Relaxed structures: La6AgGa

Films of La6AgGa with (100) faces were cut to different thicknesses. Each has the bulk's composition, and bare surfaces. Indices refer to the conventional cell of the ordered crystal (I4/mmm). On the tetragonal axes of the simpler crystal in which Ga and Ag aren't told apart, (100) is of the type {110}. The in-plane lattice was held at the bulk's, and all atoms relaxed.

La6AgGa (I4/mmm), relaxed in PBEsol:
{"group": "I4/mmm", "cell": {"a": 5.321, "c": 16.829}, "sites": [["Ag", "2a", 0, 0, 0], ["Ga", "2b", 0, 0, 0.5], ["La", "4e", 0, 0, 0.2549], ["La", "8g", 0, 0.5, 0.1063]]}

The (100) surface of La6AgGa (I4/mmm), 5.3 Å film, relaxed in r2SCAN:
16
Lattice="16.9109 0 0 0 5.4783 0 0 0 15.6614" pbc="T T F"
La 6.634 0 6.259
La 10.277 0 6.259
Ag 8.455 2.739 6.407
La 1.712 0 6.587
La 15.199 0 6.587
La 4 2.739 6.741
La 12.911 2.739 6.741
Ga 0 2.739 6.853
Ga 8.455 0 8.808
La 4.455 0 8.92
La 12.456 0 8.92
La 6.744 2.739 9.074
La 10.167 2.739 9.074
Ag 0 0 9.254
La 1.822 2.739 9.402
La 15.089 2.739 9.402

The (100) surface of La6AgGa (I4/mmm), 5.3 Å film, relaxed in PBEsol:
16
Lattice="16.8252 0 0 0 5.3211 0 0 0 15.6614" pbc="T T F"
La 6.595 0 6.311
La 10.23 0 6.311
La 1.735 0 6.5
La 15.091 0 6.5
Ag 8.413 2.661 6.6
Ga 0 2.661 6.836
La 4.078 2.661 6.785
La 12.748 2.661 6.785
Ga 8.413 0 8.825
La 4.335 0 8.877
La 12.49 0 8.877
Ag 0 0 9.061
La 6.678 2.661 9.162
La 10.147 2.661 9.162
La 1.818 2.661 9.35
La 15.007 2.661 9.35

The (100) surface of La6AgGa (I4/mmm), 8.0 Å film, relaxed in r2SCAN:
24
Lattice="16.9109 0 0 0 5.4783 0 0 0 18.3227" pbc="T T F"
La 1.65 0 6.413
La 15.261 0 6.413
Ga 0 2.739 6.433
La 6.724 0 6.484
La 10.187 0 6.484
Ag 8.455 2.739 6.503
La 4.034 2.739 6.862
La 12.877 2.739 6.862
Ag 0 0 9.161
La 4.321 0 9.161
Ga 8.455 0 9.161
La 12.59 0 9.161
La 1.772 2.739 9.161
La 6.661 2.739 9.161
La 10.25 2.739 9.161
La 15.139 2.739 9.161
La 4.034 2.739 11.461
La 12.877 2.739 11.461
La 6.724 0 11.838
La 10.187 0 11.838
Ag 8.455 2.739 11.819
La 1.65 0 11.91
La 15.261 0 11.91
Ga 0 2.739 11.89

The (100) surface of La6AgGa (I4/mmm), 8.0 Å film, relaxed in PBEsol:
24
Lattice="16.8252 0 0 0 5.3211 0 0 0 18.3227" pbc="T T F"
La 1.686 0 6.5
La 15.139 0 6.5
Ga 0 2.661 6.501
La 6.656 0 6.564
La 10.169 0 6.564
Ag 8.413 2.661 6.642
La 4.042 2.661 6.903
La 12.783 2.661 6.903
Ag 0 0 9.161
La 4.215 0 9.161
Ga 8.413 0 9.161
La 12.61 0 9.161
La 1.771 2.661 9.161
La 6.572 2.661 9.161
La 10.253 2.661 9.161
La 15.055 2.661 9.161
La 4.042 2.661 11.42
La 12.783 2.661 11.42
Ag 8.413 2.661 11.681
La 1.686 0 11.823
La 6.656 0 11.759
La 10.169 0 11.759
La 15.139 0 11.823
Ga 0 2.661 11.822

The (100) surface of La6AgGa (I4/mmm), 10.6 Å film, relaxed in r2SCAN:
32
Lattice="16.9109 0 0 0 5.4783 0 0 0 20.9841" pbc="T T F"
La 1.653 0 6.375
La 6.664 0 6.394
La 10.247 0 6.394
La 15.258 0 6.375
Ga 0 2.739 6.498
Ag 8.455 2.739 6.477
La 4.025 2.739 6.865
La 12.886 2.739 6.865
Ga 8.455 0 8.967
Ag 0 0 9.105
La 4.287 0 9.143
La 12.624 0 9.143
La 6.646 2.739 9.12
La 10.265 2.739 9.12
La 1.75 2.739 9.237
La 15.161 2.739 9.237
La 6.706 0 11.747
La 10.205 0 11.747
La 4.168 2.739 11.841
La 12.743 2.739 11.841
La 1.809 0 11.864
La 15.102 0 11.864
Ag 8.455 2.739 11.879
Ga 0 2.739 12.017
La 4.431 0 14.12
La 12.48 0 14.12
Ag 0 0 14.507
Ga 8.455 0 14.486
La 1.791 2.739 14.591
La 6.802 2.739 14.609
La 10.109 2.739 14.609
La 15.12 2.739 14.591

The (100) surface of La6AgGa (I4/mmm), 10.6 Å film, relaxed in PBEsol:
32
Lattice="16.8252 0 0 0 5.3211 0 0 0 20.9841" pbc="T T F"
La 1.694 0 6.449
La 15.132 0 6.449
La 6.607 0 6.469
La 10.218 0 6.469
Ga 0 2.661 6.618
Ag 8.413 2.661 6.638
La 4.041 2.661 6.975
La 12.784 2.661 6.975
Ga 8.413 0 8.979
Ag 0 0 9.076
La 4.226 0 9.158
La 12.599 0 9.158
La 6.599 2.661 9.191
La 10.226 2.661 9.191
La 1.755 2.661 9.298
La 15.07 2.661 9.298
La 6.658 0 11.686
La 10.167 0 11.686
La 1.813 0 11.793
La 15.012 0 11.793
La 4.186 2.661 11.826
La 12.639 2.661 11.826
Ag 8.413 2.661 11.909
Ga 0 2.661 12.005
La 4.371 0 14.01
La 12.454 0 14.01
Ag 0 0 14.346
Ga 8.413 0 14.366
La 1.806 2.661 14.515
La 6.719 2.661 14.535
La 10.106 2.661 14.535
La 15.02 2.661 14.515

The (100) surface of La6AgGa (I4/mmm), 13.3 Å film, relaxed in r2SCAN:
40
Lattice="16.9109 0 0 0 5.4783 0 0 0 23.6455" pbc="T T F"
La 1.668 0 6.359
La 6.672 0 6.401
La 10.239 0 6.401
La 15.243 0 6.359
Ga 0 2.739 6.399
Ag 8.455 2.739 6.428
La 4.007 2.739 6.839
La 12.904 2.739 6.839
Ga 8.455 0 8.99
Ag 0 0 9.091
La 1.782 2.739 9.135
La 6.659 2.739 9.105
La 10.252 2.739 9.105
La 15.129 2.739 9.135
La 4.358 0 9.195
La 12.553 0 9.195
La 1.819 0 11.823
La 6.748 0 11.823
La 10.163 0 11.823
La 15.092 0 11.823
Ga 0 2.739 11.823
La 4.071 2.739 11.823
Ag 8.455 2.739 11.823
La 12.84 2.739 11.823
La 4.358 0 14.45
La 12.553 0 14.45
La 1.782 2.739 14.511
La 6.659 2.739 14.541
La 10.252 2.739 14.541
La 15.129 2.739 14.511
Ag 0 0 14.554
Ga 8.455 0 14.656
La 4.007 2.739 16.807
La 12.904 2.739 16.807
La 6.672 0 17.244
La 10.239 0 17.244
Ga 0 2.739 17.246
Ag 8.455 2.739 17.218
La 1.668 0 17.287
La 15.243 0 17.287

The (100) surface of La6AgGa (I4/mmm), 13.3 Å film, relaxed in PBEsol:
40
Lattice="16.8252 0 0 0 5.3211 0 0 0 23.6455" pbc="T T F"
La 1.697 0 6.492
La 6.62 0 6.542
La 10.205 0 6.542
La 15.128 0 6.492
Ga 0 2.661 6.544
Ag 8.413 2.661 6.624
La 4.021 2.661 7.01
La 12.804 2.661 7.01
Ag 0 0 9.144
Ga 8.413 0 9.072
La 1.782 2.661 9.222
La 6.595 2.661 9.2
La 10.23 2.661 9.2
La 15.043 2.661 9.222
La 4.26 0 9.283
La 12.565 0 9.283
La 1.828 0 11.823
La 6.661 0 11.823
La 10.165 0 11.823
La 14.998 0 11.823
Ga 0 2.661 11.823
La 4.124 2.661 11.823
Ag 8.413 2.661 11.823
La 12.701 2.661 11.823
La 4.26 0 14.363
La 12.565 0 14.363
La 1.782 2.661 14.423
La 6.595 2.661 14.446
La 10.23 2.661 14.446
La 15.043 2.661 14.423
Ag 0 0 14.502
Ga 8.413 0 14.573
La 4.021 2.661 16.635
La 12.804 2.661 16.635
Ag 8.413 2.661 17.022
La 6.62 0 17.104
La 10.205 0 17.104
Ga 0 2.661 17.101
La 1.697 0 17.154
La 15.128 0 17.154
